Crystal record: Ti2TaNbSi8 (Pm)

This crystal was derived from TiNbSi4 (P21/m; itself made from TiSi2 by substitution) by replacing 50% of the Nb by Ta in an ordered pattern.

Method
VASP relaxed the cell in r2SCAN, with PBE PAW potentials (Si, Ti_sv, Nb_sv, Ta_pv), a 450 eV cutoff, Gaussian smearing of 0.1 eV. That geometry also served for LDA (GPAW). A copy was also relaxed with PBEsol (VASP) and the machine-learned potential PET-MAD-S 1.6.

Computing times, on virtual CPUs of a shared server
Method | k-points | One run
r2SCAN (VASP) | 5×9×5 | not given
r2SCAN (GPAW) | 5×9×5 | 4.2 min on 8 CPUs
PBEsol (VASP) | 5×9×5 | not given
LDA (GPAW) | 5×9×5 | 1.9 min on 8 CPUs
MS2 (GPAW) | 5×9×5 | 7.3 min on 8 CPUs
PET-MAD-S 1.6 | n/a | under 1 s on 1 CPU
One run is the wall time to compute the 12-atom cell from scratch, at fixed geometry with those k-points, plus any analysis of its bands, orbitals and charges, which differs between methods.

The density of states is a broadened average over interpolated bands, and can be 20% or more from the value at the Fermi level itself.

Structure
The crystal is monoclinic (Pm). Its primitive cell in extended XYZ format, in Å:
12
Lattice="7.1138 0 0.026 0 3.5755 0 -1.7912 0 6.8515" pbc="T T T"
Si 5.876 2.682 1.564
Si 0.299 0.894 1.942
Si 2.905 2.682 2.606
Si 3.343 0.894 0.892
Si 5.024 2.682 4.94
Si -0.551 0.894 5.309
Si 1.975 2.682 5.984
Si 2.416 0.894 4.271
Ti 4.824 0.894 3.097
Ti 0.509 2.682 3.78
Ta 1.422 2.682 0.38
Nb 3.896 0.894 6.499

Properties
Property | Method and value
Formation energy (eV/atom) | r2SCAN gives −0.434, PBEsol gives −0.553, PET-MAD-S 1.6 gives −0.479
Volume per atom (Å³) | r2SCAN gives 14.54, PBEsol gives 14.29, PET-MAD-S 1.6 gives 14.38
Bulk modulus (GPa) | PET-MAD-S 1.6 gives 141
Density of states within 0.4 eV of E_F (states/eV per atom) | r2SCAN gives 0.37, PBEsol gives 0.40, LDA gives 0.42

It has no band gap in r2SCAN.

Stability
At 0 K, PET-MAD-S 1.6 finds no imaginary vibration in a supercell of 24 atoms.